Relaxed structures: Mo2CrN3

In Mo2CrN3, a fraction x of the Cr atoms was replaced by Al. Every composition used one cell of 12 atoms with 2 of these sites, and the atoms and the lattice relaxed.

Mo2CrN3 (R32), unstable to distortion according to a learned potential, relaxed in MS2 (VASP):
{"group": "R32", "cell": {"a": 4.863, "c": 16.481}, "sites": [["Cr", "6c", 0, 0, 0.4186], ["Mo", "6c", 0, 0, 0.0838], ["Mo", "6c", 0, 0, 0.2514], ["N", "9d", 0, 0.3391, 0], ["N", "9e", 0, 0.6807, 0.5]]}

Mo2CrN3 (R32), unstable to distortion according to a learned potential, relaxed in PBE (SIESTA):
{"group": "R32", "cell": {"a": 4.885, "c": 16.568}, "sites": [["Cr", "6c", 0, 0, 0.4195], ["Mo", "6c", 0, 0, 0.084], ["Mo", "6c", 0, 0, 0.2519], ["N", "9d", 0, 0.3389, 0], ["N", "9e", 0, 0.6826, 0.5]]}

Mo4AlCrN6 (R3), relaxed in MS2 (VASP):
{"group": "R3", "cell": {"a": 4.893, "c": 16.406}, "sites": [["Al", "3a", 0, 0, 0.3259], ["Cr", "3a", 0, 0, 0.1624], ["Mo", "3a", 0, 0, 0.495], ["Mo", "3a", 0, 0, 0.6609], ["Mo", "3a", 0, 0, 0.8289], ["Mo", "3a", 0, 0, 0.9969], ["N", "9b", 0.0156, 0.3468, 0.0764], ["N", "9b", 0.024, 0.671, 0.9132]]}

Mo4AlCrN6 (R3), relaxed in PBE (SIESTA):
{"group": "R3", "cell": {"a": 4.918, "c": 16.532}, "sites": [["Al", "3a", 0, 0, 0.6734], ["Cr", "3a", 0, 0, 0.8356], ["Mo", "3a", 0, 0, 0.0029], ["Mo", "3a", 0, 0, 0.1711], ["Mo", "3a", 0, 0, 0.3392], ["Mo", "3a", 0, 0, 0.5054], ["N", "9b", 0.0022, 0.3222, 0.5903], ["N", "9b", 0.004, 0.6897, 0.7544]]}

Mo2AlN3 (R32), relaxed in MS2 (VASP):
{"group": "R32", "cell": {"a": 4.935, "c": 16.309}, "sites": [["Al", "6c", 0, 0, 0.4179], ["Mo", "6c", 0, 0, 0.0836], ["Mo", "6c", 0, 0, 0.2497], ["N", "9d", 0, 0.3512, 0], ["N", "9e", 0, 0.6929, 0.5]]}

Mo2AlN3 (R32), relaxed in PBE (SIESTA):
{"group": "R32", "cell": {"a": 4.969, "c": 16.435}, "sites": [["Al", "6c", 0, 0, 0.0818], ["Mo", "6c", 0, 0, 0.25], ["Mo", "6c", 0, 0, 0.4162], ["N", "9d", 0, 0.6894, 0], ["N", "9e", 0, 0.3489, 0.5]]}
